Relaxed structures from a DFT study of interstitial W in GaAs (F-43m)

They can include metastable forms and reference structures, such as a clean host or a free molecule. Learned potentials proposed many of the starting structures, and made any amorphous part.

A periodic cell (As27Ga27W), relaxed in r2SCAN with forces of up to 0.18 eV/Å left:
55
Lattice="-8.502 0 8.502 0 8.502 8.502 -8.502 8.502 0" pbc="T T T"
Ga -2.789 0.012 2.797
Ga -5.631 2.85 2.797
Ga -6.017 8.112 3.184
As -4.211 4.279 4.201
As -9.852 9.921 4.206
As -7.373 6.767 4.537
Ga -2.731 2.902 5.575
Ga -14.111 8.515 5.637
Ga -5.62 5.566 5.739
Ga -8.579 8.504 5.744
As -12.646 9.984 6.941
As -4.219 7.103 7.03
As -7.035 9.921 7.014
As -9.845 12.811 7.01
As -7.095 4.173 7.122
As -9.93 6.993 7.103
Ga -5.58 2.878 8.412
Ga -2.754 5.724 8.42
Ga -11.195 8.541 8.363
Ga -8.4 11.41 8.393
Ga -11.293 2.846 8.459
Ga -14.117 5.757 8.511
Ga -16.898 8.526 8.514
Ga -5.631 8.513 8.457
Ga -8.472 5.634 8.553
W -12.645 9.932 9.843
As -9.768 9.996 9.8
As -12.671 12.846 9.841
As -9.904 4.234 9.937
As -7.035 7.096 9.887
As -4.212 9.929 9.882
As -7.031 12.786 9.882
As -9.863 15.602 9.89
As -12.927 7.239 10.094
As -15.42 9.742 10.091
Ga -11.215 11.402 11.249
Ga -5.619 5.671 11.292
Ga -11.347 5.754 11.282
Ga -8.474 8.522 11.272
Ga -16.89 11.308 11.303
Ga -8.575 14.065 11.291
As -12.934 9.737 12.572
As -9.886 7.121 12.694
As -7.033 9.909 12.703
As -15.543 12.783 12.709
As -12.716 15.597 12.706
As -9.94 12.68 12.781
Ga -14.135 11.305 14.049
Ga -8.444 5.733 14.103
Ga -11.354 8.534 14.057
Ga -11.384 14.138 14.146
Ga -8.476 11.252 14.157
As -9.906 9.87 15.573
As -12.77 12.735 15.572
As -15.534 15.618 15.551

A periodic cell (As64Ga64W, charge +2, net moment 2 μB), relaxed in r2SCAN:
129
Lattice="-11.336 0 11.336 0 11.336 11.336 -11.336 11.336 0" pbc="T T T"
Ga -0.015 0.023 0.014
Ga -2.825 2.832 0.008
Ga -2.821 0.022 2.82
Ga -0.013 2.83 2.822
Ga -5.658 2.852 2.828
Ga -8.502 5.684 2.84
Ga -2.838 5.667 2.83
Ga -11.336 8.519 2.834
Ga -5.675 8.51 2.842
Ga -8.511 11.343 2.835
As -4.25 4.262 4.248
As -9.92 9.928 4.25
As -7.086 7.093 4.255
As -12.753 12.762 4.251
Ga -5.629 0.048 5.63
Ga -0.013 5.645 5.641
Ga -8.5 2.86 5.67
Ga -2.831 2.85 5.658
Ga -11.329 5.683 5.668
Ga -5.667 5.677 5.666
Ga -8.504 8.512 5.666
Ga -2.845 8.508 5.672
Ga -11.335 11.343 5.659
Ga -5.672 11.334 5.668
As -7.084 4.268 7.085
As -9.914 7.093 7.083
As -4.256 7.093 7.086
As -12.755 9.921 7.083
As -7.085 9.921 7.084
As -15.583 12.78 7.087
As -9.91 12.76 7.082
As -12.759 15.599 7.089
Ga -8.54 0.049 8.542
Ga -11.342 2.852 8.512
Ga -5.669 2.859 8.501
Ga -8.504 5.677 8.504
Ga -2.843 5.681 8.501
Ga -11.327 8.51 8.495
Ga -5.667 8.511 8.503
Ga -0.009 8.539 8.529
Ga -8.502 11.333 8.497
Ga -2.839 11.346 8.511
Ga -14.153 11.363 8.478
Ga -11.364 14.145 8.477
Ga -16.933 8.684 8.573
Ga -8.664 16.905 8.613
As -9.921 4.262 9.92
As -12.749 7.093 9.905
As -7.084 7.092 9.914
As -9.922 9.928 9.92
As -4.251 9.928 9.919
As -18.419 12.781 9.923
As -12.758 12.753 9.926
As -7.086 12.756 9.907
As -15.584 15.598 9.922
As -12.757 18.43 9.917
As -15.518 9.975 9.989
As -9.989 15.502 10.003
Ga -8.513 2.851 11.339
Ga -11.34 5.667 11.332
Ga -5.669 5.681 11.328
Ga -8.498 8.508 11.325
Ga -2.837 8.518 11.335
Ga -11.332 11.337 11.337
Ga -5.659 11.346 11.332
Ga -14.174 14.181 11.332
Ga -14.139 8.474 11.367
Ga -17.029 11.363 11.352
Ga -8.472 14.137 11.374
Ga -11.358 17.035 11.359
As -9.913 7.091 12.743
As -7.084 9.924 12.746
As -15.58 12.752 12.747
As -18.417 15.599 12.747
As -9.912 18.434 12.749
As -12.755 4.257 12.751
As -15.601 7.093 12.755
As -18.423 9.921 12.751
As -12.743 9.923 12.762
As -9.921 12.744 12.768
As -21.255 12.762 12.753
As -4.251 12.763 12.751
As -12.751 15.589 12.753
As -7.088 15.605 12.755
As -15.59 18.43 12.75
As -12.754 21.262 12.752
Ga -17.029 14.145 14.141
Ga -14.146 17.035 14.147
Ga -8.529 5.645 14.159
Ga -11.347 8.477 14.159
Ga -5.643 8.539 14.164
Ga -14.169 11.337 14.173
Ga -8.474 11.352 14.165
Ga -11.33 14.179 14.175
As -15.502 15.501 15.515
As -12.763 7.092 15.592
As -15.586 9.928 15.583
As -9.953 9.954 15.554
As -12.737 12.745 15.583
As -18.423 12.76 15.596
As -7.086 12.782 15.584
As -21.268 15.582 15.574
As -9.922 15.599 15.583
As -18.397 18.398 15.571
As -12.757 18.433 15.594
As -15.576 21.282 15.574
Ga -16.891 16.902 16.841
Ga -8.552 8.616 16.96
Ga -11.342 11.353 17.032
Ga -14.132 14.136 17.033
Ga -19.852 14.194 16.989
Ga -14.187 19.866 16.989
As -12.76 9.924 18.421
As -15.598 12.757 18.42
As -9.921 12.781 18.42
As -12.751 15.605 18.417
As -18.416 15.651 18.425
As -21.275 18.398 18.446
W -18.42 18.438 18.423
As -15.633 18.41 18.416
As -18.406 21.349 18.436
Ga -16.989 14.186 19.853
Ga -14.176 16.989 19.854
As -18.425 18.41 21.21
As -12.755 12.763 21.254
As -15.578 15.584 21.262
As -21.269 21.283 21.266
Ga -16.987 16.989 22.666
Ga -19.853 19.866 22.655

A periodic cell (As64Ga64W), relaxed in r2SCAN:
129
Lattice="-11.336 0 11.336 0 11.336 11.336 -11.336 11.336 0" pbc="T T T"
Ga -0.01 0.01 0.008
Ga -2.833 2.835 0.001
Ga -2.826 0.01 2.824
Ga -5.667 2.837 2.832
Ga -0.005 2.834 2.83
Ga -2.837 5.664 2.835
Ga -11.336 8.5 2.834
Ga -5.671 8.5 2.836
Ga -8.505 11.335 2.836
As -4.25 4.247 4.25
As -9.922 9.918 4.248
As -12.751 12.755 4.25
As -7.087 7.082 4.253
Ga -8.502 2.834 5.668
Ga -2.833 2.836 5.667
Ga -5.667 5.665 5.666
Ga -8.505 8.502 5.665
Ga -2.836 8.5 5.67
Ga -11.334 11.335 5.665
Ga -5.669 11.332 5.668
As -7.084 4.25 7.085
As -9.917 7.082 7.083
As -4.253 7.082 7.086
As -12.748 9.915 7.078
As -7.085 9.913 7.084
As -9.916 12.748 7.08
As -15.59 12.757 7.077
As -12.755 15.59 7.081
Ga -11.338 2.837 8.503
Ga -5.667 2.833 8.502
Ga -8.504 5.665 8.503
Ga -11.334 8.5 8.499
Ga -5.665 8.502 8.504
Ga -14.164 11.341 8.481
Ga -8.502 11.332 8.5
Ga -2.837 11.336 8.504
Ga -11.348 14.155 8.485
Ga -14.17 17.003 8.504
Ga -16.945 8.563 8.561
Ga -8.564 16.942 8.563
As -9.92 4.247 9.919
As -12.747 7.079 9.913
As -7.083 7.081 9.917
As -9.921 9.919 9.92
As -4.248 9.918 9.921
As -12.755 12.745 9.915
As -7.082 12.747 9.914
As -18.429 12.757 9.916
As -9.95 15.549 9.95
As -15.583 15.582 9.923
As -12.752 18.425 9.917
As -15.555 9.944 9.951
Ga -8.504 2.836 11.337
Ga -11.335 5.664 11.333
Ga -14.16 8.477 11.346
Ga -8.5 8.5 11.333
Ga -2.834 8.5 11.335
Ga -17.025 11.342 11.343
Ga -11.337 11.332 11.338
Ga -5.665 11.336 11.332
Ga -14.17 14.162 11.336
Ga -8.486 14.155 11.348
Ga -17.002 17.004 11.337
Ga -11.346 17.015 11.346
As -9.914 7.077 12.745
As -7.078 9.915 12.745
As -4.251 12.756 12.749
As -12.754 4.251 12.751
As -15.592 7.078 12.758
As -18.428 9.915 12.758
As -12.752 9.909 12.753
As -15.591 12.745 12.751
As -9.914 12.745 12.755
As -21.256 12.755 12.755
As -18.425 15.59 12.751
As -12.753 15.583 12.753
As -7.083 15.59 12.755
As -15.589 18.426 12.753
As -9.918 18.426 12.753
As -12.753 21.252 12.753
Ga -11.345 8.476 14.16
Ga -14.168 11.332 14.169
Ga -8.48 11.341 14.163
Ga -17.021 14.156 14.158
Ga -11.336 14.162 14.169
Ga -19.845 16.995 14.178
Ga -14.161 17.015 14.16
Ga -8.505 17.004 14.17
Ga -16.994 19.849 14.178
As -12.76 7.077 15.591
As -15.585 9.919 15.584
As -9.95 9.945 15.555
As -18.425 12.748 15.59
As -12.75 12.745 15.591
As -7.077 12.758 15.589
As -15.555 15.549 15.556
As -21.26 15.581 15.582
As -9.923 15.582 15.583
As -18.413 18.415 15.559
As -12.754 18.426 15.588
As -15.575 21.266 15.574
Ga -8.561 8.564 16.945
Ga -16.942 16.942 16.941
Ga -11.342 11.341 17.026
Ga -19.847 14.177 16.995
Ga -14.158 14.155 17.02
Ga -22.663 16.995 16.997
Ga -11.337 17.004 17.001
Ga -14.18 19.849 16.993
Ga -16.993 22.664 16.992
As -12.759 9.915 18.428
As -15.592 12.748 18.424
As -9.916 12.758 18.428
As -18.421 15.562 18.419
As -12.751 15.59 18.423
As -21.284 18.416 18.428
W -18.422 18.429 18.419
As -15.56 18.416 18.413
As -18.42 21.288 18.422
Ga -16.998 14.176 19.845
Ga -14.179 16.996 19.844
Ga -22.663 19.848 19.849
Ga -19.85 22.664 19.849
As -12.756 12.756 21.255
As -15.585 15.583 21.256
As -18.428 18.417 21.282
As -21.267 21.266 21.267
Ga -16.998 16.995 22.664
Ga -19.849 19.849 22.663

A periodic cell (As64Ga64W, charge +1, net moment 1 μB), relaxed in r2SCAN:
129
Lattice="-11.336 0 11.336 0 11.336 11.336 -11.336 11.336 0" pbc="T T T"
Ga -0.015 0.026 0.014
Ga -2.819 0.027 2.819
Ga -5.664 2.848 2.83
Ga -8.504 5.677 2.838
Ga -2.837 5.67 2.837
Ga -11.335 8.512 2.834
Ga -5.674 8.51 2.842
Ga -8.509 11.35 2.843
As -4.251 4.257 4.251
As -7.087 7.089 4.254
As -9.919 9.926 4.25
As -12.747 12.768 4.251
Ga -5.64 0.024 5.64
Ga -8.501 2.846 5.669
Ga -2.83 2.847 5.664
Ga -11.332 5.676 5.665
Ga -5.667 5.674 5.668
Ga -8.502 8.51 5.667
Ga -2.842 8.509 5.674
Ga -5.671 11.345 5.672
Ga -11.326 11.351 5.661
As -7.084 4.259 7.085
As -9.915 7.089 7.082
As -4.254 7.089 7.088
As -12.745 9.922 7.074
As -7.084 9.924 7.085
As -15.584 12.768 7.082
As -9.903 12.77 7.079
As -12.755 15.6 7.085
Ga -8.53 0.026 8.531
Ga -11.339 2.848 8.506
Ga -5.668 2.845 8.501
Ga -14.165 5.667 8.515
Ga -8.502 5.674 8.502
Ga -2.837 5.676 8.505
Ga -11.327 8.51 8.495
Ga -5.667 8.51 8.503
Ga -16.954 8.589 8.545
Ga -14.167 11.337 8.477
Ga -8.498 11.344 8.498
Ga -2.842 11.35 8.509
Ga -11.37 14.139 8.479
Ga -11.336 19.862 8.531
Ga -8.651 16.951 8.651
As -9.918 4.257 9.919
As -12.741 7.091 9.912
As -7.081 7.089 9.916
As -9.915 9.929 9.916
As -4.25 9.926 9.919
As -12.767 12.736 9.919
As -18.423 12.769 9.921
As -7.078 12.769 9.903
As -15.584 15.59 9.922
As -12.754 18.427 9.923
As -15.556 9.934 9.951
As -9.987 15.497 9.988
Ga -14.165 2.845 11.34
Ga -8.506 2.847 11.339
Ga -16.992 5.668 11.336
Ga -11.332 5.67 11.333
Ga -5.664 5.676 11.333
Ga -8.495 8.509 11.328
Ga -2.834 8.512 11.336
Ga -17.029 11.338 11.339
Ga -11.334 11.332 11.335
Ga -5.66 11.351 11.327
Ga -14.175 14.166 11.332
Ga -8.53 19.861 11.335
Ga -14.153 8.477 11.353
Ga -8.478 14.139 11.37
Ga -11.356 17.016 11.356
As -9.911 7.091 12.742
As -7.074 9.922 12.745
As -15.587 12.737 12.74
As -4.25 12.768 12.748
As -12.752 4.262 12.753
As -15.594 7.091 12.763
As -18.431 9.921 12.759
As -12.752 9.918 12.753
As -9.917 12.735 12.768
As -21.255 12.767 12.757
As -18.42 15.599 12.75
As -12.753 15.575 12.754
As -7.085 15.6 12.755
As -15.582 18.427 12.752
As -9.922 18.427 12.755
As -12.752 21.261 12.753
Ga -17.026 14.141 14.138
Ga -11.341 2.844 14.165
Ga -8.514 5.666 14.168
Ga -11.352 8.476 14.154
Ga -14.17 11.333 14.171
Ga -8.475 11.337 14.169
Ga -11.33 14.166 14.175
Ga -14.151 17.015 14.152
Ga -16.974 19.863 14.169
As -15.523 15.501 15.523
As -12.763 7.09 15.595
As -15.589 9.929 15.589
As -9.951 9.934 15.556
As -12.738 12.736 15.588
As -18.427 12.77 15.602
As -7.081 12.769 15.585
As -21.262 15.6 15.579
As -9.921 15.591 15.584
As -18.381 18.401 15.564
As -12.751 18.426 15.583
As -15.568 21.282 15.57
Ga -16.858 16.96 16.859
Ga -11.336 5.667 16.992
Ga -8.546 8.586 16.956
Ga -11.338 11.338 17.03
Ga -14.137 14.14 17.026
Ga -19.84 14.223 17.002
Ga -14.168 19.862 16.975
As -12.76 9.922 18.431
As -15.601 12.77 18.427
As -9.921 12.77 18.424
As -12.749 15.599 18.42
As -18.422 15.689 18.424
W -18.42 18.439 18.423
As -15.563 18.399 18.382
As -18.422 21.336 18.421
As -21.27 18.4 18.462
Ga -17.001 14.222 19.84
As -12.758 12.768 21.255
As -15.578 15.602 21.262
As -18.462 18.399 21.27
As -21.271 21.281 21.272

A periodic cell (As64Ga64W, charge +3, net moment 3 μB), relaxed in r2SCAN:
129
Lattice="-11.336 0 11.336 0 11.336 11.336 -11.336 11.336 0" pbc="T T T"
Ga -0.015 0.015 0.015
Ga -2.821 2.821 0.013
Ga -5.635 5.636 0.014
Ga -8.535 8.535 0.014
Ga -2.82 0.014 2.82
Ga -5.653 2.835 2.836
Ga -0.013 2.82 2.821
Ga -8.498 5.673 2.849
Ga -2.835 5.653 2.836
Ga -11.335 8.517 2.836
Ga -8.516 11.333 2.837
Ga -5.672 8.499 2.85
As -12.752 12.752 4.249
As -4.251 4.251 4.252
As -7.085 7.085 4.259
As -9.918 9.918 4.252
Ga -5.634 0.018 5.633
Ga -0.014 5.635 5.634
Ga -14.158 8.534 5.636
Ga -8.533 14.158 5.636
Ga -2.834 2.835 5.653
Ga -8.499 2.852 5.671
Ga -11.322 5.673 5.672
Ga -5.667 5.668 5.667
Ga -8.502 8.503 5.668
Ga -2.85 8.5 5.672
Ga -11.334 11.334 5.655
Ga -5.671 11.321 5.672
As -7.085 4.259 7.085
As -9.911 7.085 7.085
As -4.258 7.085 7.085
As -12.746 9.913 7.088
As -7.085 9.912 7.085
As -9.912 12.745 7.087
As -15.592 12.763 7.088
As -12.761 15.593 7.088
Ga -8.537 0.017 8.537
Ga -11.335 2.836 8.517
Ga -5.671 2.851 8.499
Ga -14.156 5.636 8.535
Ga -8.503 5.668 8.503
Ga -2.848 5.673 8.498
Ga -11.321 8.499 8.498
Ga -5.667 8.503 8.502
Ga -0.013 8.536 8.536
Ga -8.498 11.321 8.499
Ga -2.836 11.334 8.516
Ga -14.141 11.367 8.47
Ga -11.365 14.141 8.469
Ga -5.636 14.159 8.534
Ga -16.884 8.635 8.623
Ga -8.631 16.883 8.629
As -9.918 4.251 9.918
As -12.744 7.088 9.913
As -7.085 7.085 9.911
As -9.922 9.922 9.921
As -4.251 9.918 9.918
As -7.087 12.744 9.912
As -18.418 12.763 9.913
As -12.753 12.754 9.925
As -15.585 15.587 9.921
As -12.761 18.419 9.914
As -15.509 9.999 9.998
As -9.999 15.508 9.999
Ga -8.517 2.835 11.335
Ga -11.334 5.653 11.335
Ga -5.672 5.673 11.321
Ga -8.498 8.5 11.32
Ga -2.835 8.517 11.335
Ga -11.332 11.334 11.332
Ga -5.654 11.333 11.334
Ga -14.175 14.177 11.331
Ga -14.141 8.469 11.365
Ga -17.037 11.367 11.366
Ga -8.468 14.141 11.365
Ga -11.365 17.038 11.366
As -9.912 7.088 12.743
As -7.088 9.913 12.746
As -18.418 15.593 12.743
As -15.592 18.419 12.745
As -12.753 4.248 12.753
As -15.593 7.089 12.762
As -18.417 9.913 12.76
As -12.752 9.925 12.753
As -21.256 12.752 12.754
As -15.58 12.754 12.752
As -9.925 12.754 12.753
As -4.249 12.752 12.752
As -12.752 15.582 12.753
As -7.087 15.593 12.763
As -9.913 18.419 12.762
As -12.753 21.257 12.753
Ga -11.364 8.47 14.141
Ga -8.47 11.366 14.141
Ga -17.038 14.141 14.14
Ga -14.14 17.037 14.14
Ga -8.535 5.635 14.156
Ga -5.635 8.535 14.157
Ga -14.173 11.333 14.174
Ga -11.331 14.176 14.175
As -9.997 9.998 15.51
As -15.506 15.507 15.507
As -12.761 7.089 15.593
As -15.584 9.922 15.584
As -18.418 12.745 15.593
As -12.752 12.754 15.581
As -7.088 12.763 15.593
As -21.266 15.574 15.575
As -9.921 15.588 15.585
As -18.422 18.421 15.605
As -12.745 18.419 15.593
As -15.574 21.268 15.574
Ga -8.623 8.631 16.883
Ga -16.876 16.882 16.874
Ga -11.365 11.367 17.037
Ga -14.14 14.141 17.038
As -12.76 9.913 18.418
As -15.593 12.745 18.419
As -9.913 12.764 18.418
As -18.42 15.61 18.421
As -12.744 15.593 18.419
As -21.238 18.421 18.42
W -18.42 18.418 18.423
As -15.606 18.421 18.423
As -18.421 21.245 18.42
As -18.419 18.421 21.238
As -12.754 12.752 21.257
As -15.575 15.575 21.267
As -21.268 21.269 21.269

A periodic cell (As27Ga27W, charge +2, net moment 2 μB), relaxed in r2SCAN with forces of up to 0.22 eV/Å left:
55
Lattice="-8.502 0 8.502 0 8.502 8.502 -8.502 8.502 0" pbc="T T T"
Ga -8.32 5.779 2.892
As -4.248 4.246 4.194
As -9.9 9.888 4.188
As -7.024 7.157 4.3
Ga -2.854 2.781 5.569
Ga -5.668 5.608 5.617
Ga -8.545 8.501 5.664
Ga -5.709 11.343 5.682
As -7.072 4.21 7.026
As -9.905 7.017 7.039
As -4.34 7.15 6.979
As -12.734 9.864 7.009
As -9.937 12.762 6.985
As -7.116 9.888 7.112
Ga -2.941 5.774 8.283
Ga -5.656 2.757 8.408
Ga -11.365 8.405 8.415
Ga -8.488 5.613 8.453
Ga -5.677 8.488 8.517
W -8.583 11.335 8.535
As -9.904 4.213 9.87
As -12.756 7.038 9.887
As -7.07 7.019 9.87
As -10.005 9.805 9.936
As -15.583 9.886 9.856
As -4.209 9.881 9.872
As -12.747 12.697 9.862
As -7.026 12.771 9.878
As -9.898 15.562 9.857
Ga -10.044 12.806 10.012
Ga -8.491 2.8 11.274
Ga -11.322 5.626 11.274
Ga -8.474 8.414 11.305
Ga -14.182 8.474 11.254
Ga -5.62 11.284 11.293
Ga -14.15 14.137 11.306
Ga -11.33 16.963 11.309
Ga -11.499 11.122 11.442
As -9.934 7.042 12.705
As -7.057 9.863 12.674
As -15.573 12.704 12.69
As -9.903 12.691 12.697
As -12.737 15.545 12.7
As -12.874 9.807 12.827
Ga -8.457 5.659 14.066
Ga -11.298 8.475 14.133
Ga -5.651 8.464 14.098
Ga -8.45 11.256 14.106
Ga -11.333 14.143 14.104
As -9.897 9.885 15.535
As -12.709 12.707 15.534
As -15.554 15.544 15.506
Ga -8.453 8.46 16.91
Ga -14.105 14.16 16.9
Ga -11.305 11.299 16.957

A periodic cell (As27Ga27W), relaxed in r2SCAN with forces of up to 0.22 eV/Å left:
55
Lattice="-8.502 0 8.502 0 8.502 8.502 -8.502 8.502 0" pbc="T T T"
Ga -2.894 2.831 0.088
Ga -5.731 5.653 0.079
Ga -0.104 2.826 2.874
Ga -2.896 5.658 2.881
Ga -5.737 8.437 2.86
As -4.312 4.236 4.301
As -7.156 7.042 4.29
As -9.998 9.903 4.301
Ga -2.904 2.815 5.721
Ga -5.735 5.647 5.716
Ga -0.098 5.653 5.718
Ga -2.888 8.444 5.716
Ga -8.488 8.552 5.685
Ga -11.315 5.769 5.92
As -7.036 9.961 7.043
As -7.159 4.228 7.135
As -4.309 7.042 7.141
As -12.832 9.898 7.134
As -9.994 12.73 7.138
As -9.87 7.184 7.155
Ga -8.561 5.654 8.543
Ga -11.407 8.482 8.525
Ga -5.694 8.545 8.487
Ga -8.474 11.332 8.468
Ga -14.277 11.281 8.567
Ga -11.396 14.138 8.568
Ga -8.58 16.975 8.56
As -9.839 9.834 9.821
As -7.178 7.185 9.855
As -9.976 4.274 9.96
As -12.797 7.067 9.954
As -15.681 9.88 9.989
As -4.311 9.903 9.989
As -12.823 12.699 9.984
As -7.149 12.737 9.985
As -9.997 15.56 9.98
Ga -11.264 11.039 11.23
Ga -5.938 5.771 11.298
Ga -8.549 8.482 11.393
Ga -5.735 11.318 11.394
Ga -8.59 14.14 11.381
Ga -11.406 16.976 11.397
Ga -12.684 12.704 12.664
As -9.973 7.068 12.785
As -12.8 9.825 12.774
As -7.153 9.898 12.814
As -10.012 12.701 12.805
As -15.703 12.755 12.774
As -12.828 15.558 12.818
W -14.135 11.382 14.116
Ga -14.266 16.964 14.248
Ga -8.594 11.279 14.254
As -10.01 9.88 15.665
As -12.793 12.751 15.682
As -15.676 15.549 15.66

A periodic cell (As27Ga27W, charge +3, net moment 3 μB), relaxed in HSE06:
55
Lattice="-8.502 0 8.502 0 8.502 8.502 -8.502 8.502 0" pbc="T T T"
Ga -2.854 5.64 2.833
Ga -5.71 8.486 2.794
Ga -8.509 11.29 2.799
As -4.262 4.237 4.242
As -7.082 7.056 4.237
As -9.939 9.917 4.241
Ga -2.855 2.831 5.648
Ga -5.671 5.64 5.649
Ga -8.512 8.485 5.591
Ga -0.012 5.682 5.69
Ga -2.815 8.486 5.69
Ga -11.222 5.8 5.786
Ga -5.818 11.194 5.794
As -7.084 4.226 7.063
As -4.256 7.055 7.061
As -12.765 9.917 7.065
As -9.94 12.741 7.065
As -9.842 7.149 7.166
As -7.174 9.817 7.158
Ga -5.706 2.788 8.494
Ga -8.512 5.572 8.494
Ga -2.815 5.682 8.491
Ga -11.416 8.485 8.495
Ga -5.607 8.485 8.493
Ga -2.818 11.291 8.491
Ga -8.513 11.383 8.493
Ga -5.71 14.184 8.495
Ga -8.513 16.98 8.494
As -7.182 7.15 9.822
As -9.849 9.817 9.832
As -9.941 4.226 9.924
As -12.769 7.055 9.926
As -15.608 9.892 9.9
As -4.26 9.918 9.922
As -12.756 12.731 9.942
As -7.085 12.742 9.922
As -9.925 15.579 9.905
Ga -5.805 5.795 11.2
Ga -11.213 11.194 11.188
Ga -2.816 8.492 11.298
Ga -5.671 11.333 11.336
Ga -8.513 14.184 11.296
Ga -8.513 8.484 11.398
As -9.944 7.056 12.75
As -12.763 9.931 12.745
As -7.086 9.919 12.747
W -12.76 12.725 12.748
As -9.964 12.733 12.738
As -12.762 15.547 12.746
As -15.564 12.732 12.753
Ga -5.709 8.492 14.189
Ga -8.518 11.291 14.187
As -12.77 12.732 15.547
As -9.919 9.892 15.591
As -15.603 15.579 15.584

A periodic cell (As27Ga27W, charge +2, net moment 2 μB), relaxed in HSE06:
55
Lattice="-8.502 0 8.502 0 8.502 8.502 -8.502 8.502 0" pbc="T T T"
Ga -2.852 5.646 2.827
Ga -5.694 8.506 2.813
Ga -8.509 11.294 2.807
As -4.262 4.239 4.242
As -7.085 7.058 4.23
As -9.932 9.919 4.247
Ga -8.517 8.473 5.607
Ga -2.85 2.833 5.655
Ga -5.677 5.645 5.653
Ga -0.01 5.674 5.685
Ga -11.272 5.831 5.732
Ga -5.845 11.205 5.776
As -7.087 4.217 7.059
As -4.248 7.056 7.06
As -12.761 9.92 7.074
As -9.933 12.742 7.075
As -9.852 7.11 7.155
As -7.16 9.8 7.165
Ga -8.5 5.572 8.507
Ga -11.401 8.473 8.489
Ga -5.612 8.459 8.513
Ga -0.013 8.484 8.491
Ga -14.2 11.296 8.499
Ga -2.836 11.304 8.469
Ga -8.509 11.361 8.495
Ga -11.322 14.175 8.498
As -9.839 9.798 9.841
As -9.947 4.217 9.92
As -12.778 7.059 9.922
As -7.131 7.089 9.872
As -15.606 9.895 9.902
As -4.259 9.927 9.912
As -12.729 12.705 9.916
As -7.091 12.752 9.915
As -9.927 15.584 9.904
Ga -11.222 11.2 11.165
Ga -5.728 5.763 11.286
Ga -2.81 8.516 11.295
Ga -5.676 11.337 11.33
Ga -8.533 14.174 11.309
Ga -8.492 8.457 11.391
As -7.096 9.927 12.746
As -12.761 9.964 12.744
As -9.986 12.717 12.725
W -12.764 12.751 12.744
As -9.946 7.057 12.756
As -15.6 12.708 12.776
As -12.75 15.639 12.758
Ga -11.335 8.505 14.172
Ga -5.712 8.516 14.194
Ga -8.538 11.304 14.17
As -12.783 12.718 15.522
As -9.925 9.895 15.583
As -15.605 15.585 15.581
Ga -14.2 14.174 16.976

A periodic cell (As27Ga27W, charge +1, net moment 1 μB), relaxed in HSE06:
55
Lattice="-8.502 0 8.502 0 8.502 8.502 -8.502 8.502 0" pbc="T T T"
Ga -2.852 5.655 2.829
Ga -8.498 11.317 2.83
As -4.261 4.236 4.242
As -7.078 7.062 4.216
As -9.931 9.915 4.242
Ga -8.534 8.445 5.604
Ga -2.846 2.827 5.66
Ga -11.3 5.739 5.702
Ga -5.673 5.655 5.654
Ga -8.506 14.167 5.697
Ga -5.841 11.244 5.816
As -7.08 4.219 7.061
As -9.896 7.064 7.112
As -4.233 7.062 7.058
As -7.164 9.77 7.148
As -12.766 9.915 7.075
As -9.923 12.733 7.082
Ga -8.51 5.582 8.496
Ga -11.404 8.446 8.474
Ga -5.618 8.447 8.515
Ga -14.176 11.319 8.508
Ga -8.514 11.316 8.493
Ga -2.85 11.323 8.477
Ga -11.307 14.167 8.5
Ga -5.721 14.17 8.485
As -9.86 9.771 9.844
As -9.944 4.219 9.927
As -12.793 7.062 9.928
As -7.124 7.067 9.881
As -15.599 9.921 9.908
As -4.256 9.918 9.913
As -12.701 12.716 9.91
As -7.103 12.734 9.904
As -9.918 15.599 9.898
Ga -11.187 11.246 11.17
Ga -5.722 5.73 11.287
Ga -14.182 8.537 11.328
Ga -2.82 8.505 11.306
Ga -5.679 11.33 11.326
Ga -8.52 14.17 11.287
Ga -8.491 8.446 11.386
As -7.094 9.917 12.748
As -12.764 10.009 12.745
As -9.928 12.719 12.68
W -12.761 12.774 12.747
As -12.765 15.639 12.743
As -9.948 7.061 12.771
As -15.599 12.717 12.804
Ga -11.348 8.536 14.158
Ga -5.702 8.504 14.184
Ga -8.529 11.322 14.156
As -9.931 9.924 15.578
As -12.833 12.717 15.577
As -15.611 15.6 15.589
Ga -8.516 8.518 16.993

A periodic cell (As27Ga27W), relaxed in HSE06:
55
Lattice="-8.502 0 8.502 0 8.502 8.502 -8.502 8.502 0" pbc="T T T"
Ga -5.67 2.834 2.835
Ga -2.833 5.667 2.835
Ga -11.328 8.495 2.834
As -7.079 7.071 4.23
As -9.921 9.923 4.247
As -4.25 4.251 4.253
Ga -8.502 8.485 5.631
Ga -11.285 5.739 5.727
Ga -5.67 5.666 5.67
Ga -14.175 8.496 5.679
Ga -11.335 11.336 5.67
Ga -5.744 11.261 5.745
Ga -8.485 14.17 5.692
As -7.076 4.225 7.079
As -9.883 7.104 7.123
As -4.227 7.071 7.08
As -12.758 9.922 7.085
As -7.122 9.86 7.129
As -9.919 12.758 7.087
Ga -8.506 0.018 8.5
Ga -8.5 5.616 8.507
Ga -11.374 8.485 8.505
Ga -5.625 8.486 8.507
Ga -14.16 11.329 8.523
Ga -8.501 11.357 8.505
Ga -11.312 14.172 8.519
Ga -5.693 14.175 8.49
As -9.926 4.224 9.932
As -12.776 7.072 9.929
As -7.112 7.103 9.891
As -15.59 9.925 9.92
As -9.875 9.858 9.884
As -4.24 9.923 9.928
As -12.729 12.761 9.907
As -7.085 12.761 9.925
As -9.912 15.606 9.913
Ga -5.715 5.737 11.287
Ga -14.18 8.517 11.329
Ga -11.264 11.261 11.257
Ga -8.522 14.174 11.316
Ga -8.497 8.483 11.38
Ga -16.981 11.332 11.352
As -12.757 9.903 12.749
As -9.915 12.767 12.727
As -9.925 7.071 12.78
As -7.081 9.923 12.766
As -15.594 12.764 12.779
W -12.755 12.779 12.753
As -12.752 15.617 12.759
Ga -11.332 8.518 14.175
Ga -8.526 11.336 14.158
As -9.922 9.928 15.586
As -12.782 12.768 15.602
As -15.595 15.605 15.596
Ga -11.348 11.334 16.986
